Relaxed structures: Ga2AlP2As

One point defect at a time was put into Ga2AlP2As: P vacancy (next to 1 Al and 3 Ga); As vacancy; Ga interstitial. The perfect cell has 24 atoms. Its lattice was held, and the atoms relaxed.

A neutral P vacancy (next to 1 Al and 3 Ga) in Ga2AlP2As (P3m1), 24-atom cell, spin-polarized, relaxed in PBEsol (VASP):
{"group": "P3m1", "cell": {"a": 7.804, "c": 9.566}, "sites": [["Al", "1a", 0, 0, 0.7238], ["Al", "3d", 0.0031, 0.5015, 0.668], ["As", "1c", "2/3", "1/3", 0.5776], ["As", "3d", 0.1588, 0.3176, 0.5899], ["Ga", "1b", "1/3", "2/3", 0.0049], ["Ga", "1c", "2/3", "1/3", 0.3172], ["Ga", "3d", 0.1639, 0.3279, 0.3301], ["Ga", "3d", 0.3306, 0.1653, 0.9897], ["P", "1b", "1/3", "2/3", 0.2556], ["P", "3d", 0.003, 0.5015, 0.9165], ["P", "3d", 0.3291, 0.1645, 0.2392]]}

A neutral As vacancy in Ga2AlP2As (P3m1), 24-atom cell, spin-polarized, relaxed in PBEsol (VASP):
{"group": "P3m1", "cell": {"a": 7.804, "c": 9.566}, "sites": [["Al", "1b", "1/3", "2/3", 0.6757], ["Al", "3d", 0.3107, 0.1554, 0.6641], ["As", "3d", 0.5003, 0.0006, 0.5818], ["Ga", "1a", 0, 0, 0.3577], ["Ga", "1c", "2/3", "1/3", 0.992], ["Ga", "3d", 0.0015, 0.5008, 0.3246], ["Ga", "3d", 0.1647, 0.3294, 0.0038], ["P", "1b", "1/3", "2/3", 0.9262], ["P", "1c", "2/3", "1/3", 0.2434], ["P", "3d", 0.1635, 0.327, 0.2528], ["P", "3d", 0.3287, 0.1643, 0.914]]}

A neutral Ga interstitial in Ga2AlP2As (P3m1), 24-atom cell, relaxed in PBEsol (VASP):
{"group": "P3m1", "cell": {"a": 7.804, "c": 9.566}, "sites": [["Al", "1a", 0, 0, 0.6924], ["Al", "3d", 0.5028, 0.0056, 0.6757], ["As", "1c", "2/3", "1/3", 0.5789], ["As", "3d", 0.1693, 0.3386, 0.5855], ["Ga", "1a", 0, 0, 0.4229], ["Ga", "1b", "1/3", "2/3", 0.9824], ["Ga", "1c", "2/3", "1/3", 0.325], ["Ga", "3d", 0.1759, 0.3519, 0.3187], ["Ga", "3d", 0.336, 0.168, 0.0029], ["P", "1a", 0, 0, 0.9341], ["P", "1b", "1/3", "2/3", 0.2276], ["P", "3d", 0.3369, 0.1685, 0.2488], ["P", "3d", 0.5016, 0.0032, 0.9206]]}
